AgCuAl (P-6m2)

This crystal was modelled from AgCuGa (P-6m2) by replacing Ga by Al.

Method
Structure relaxed by r2SCAN in our DFT code. Also run on that structure: RPA@r2SCAN (VASP). Relaxed separately: the hybrid HSE06 (our DFT code) and PBEsol (our DFT code).

Computing times, on virtual CPUs of a shared AMD EPYC server
Method | k-points | One run
r2SCAN (our DFT code) | 10×10×14 | 31 s on 1 CPU
r2SCAN (GPAW) | 10×10×14 | not given
PBEsol (our DFT code) | 10×10×14 | 22 s on 1 CPU
r2SCAN-L (VASP) | 10×10×14 | not given
r2SCAN+D3(BJ) (our DFT code) | 10×10×14 | 18 s on 1 CPU
HSE06 (our DFT code) | 8×8×11 | 43 s on 2 CPUs
RPA@r2SCAN (VASP) | n/a | not given
One run is the wall time to compute the 3-atom cell from scratch, at fixed geometry with those k-points, plus any analysis of its bands, orbitals and charges, which differs between methods. The RPA's time for a cell covers about twenty starts of its program, on the primitive cell and several k-meshes, which count as one run.

A machine-learned potential finds that this structure, once disturbed, distorts and gains at least 7 meV per atom. The RPA's numerical error is about 5 meV per atom in a crystal with a clear gap and 15 in one without, or at times three times that, so it doesn't resolve smaller differences. HSE06 tends to make a metal's bands too wide and its moments too large, so a GGA is often nearer to measurement. The density of states is a broadened average over interpolated bands, and can be 20% or more from the value at the Fermi level itself.

Properties
Property | Method and value
Formation energy (eV/atom) | r2SCAN gives −0.026, HSE06 gives −0.065, PBEsol gives −0.066, RPA@r2SCAN gives −0.044
Volume per atom (Å³) | r2SCAN gives 14.58, HSE06 gives 14.89, PBEsol gives 14.36
Bulk modulus (GPa) | HSE06 gives 105, PBEsol gives 124
Density of states at E_F (states/eV per atom) | r2SCAN gives 0.18, HSE06 gives 0.18, PBEsol gives 0.19
Shear modulus (GPa) | HSE06 gives 49, PBEsol gives 48
Debye temperature from elasticity (K) | HSE06 gives 348, PBEsol gives 345
Highest phonon at Γ (cm⁻¹) | HSE06 gives 278, PBEsol gives 297

It has no band gap in r2SCAN. It has none in HSE06 either. The machine-learned potential SevenNet-0 disagrees on the shear modulus, giving 23 GPa.

Stability
At 0 K, PBEsol finds it unstable, with imaginary vibration at the zone centre (down to 56i cm⁻¹).

Structure
The crystal is hexagonal (P-6m2). Its primitive cell in POSCAR format:
AgCuAl
1.0
4.276 0 0
-2.138 3.7032 0
0 0 2.7621
Cu Al Ag
1 1 1
Direct
0 0 0
0.6667 0.3333 0
0.3333 0.6667 0.5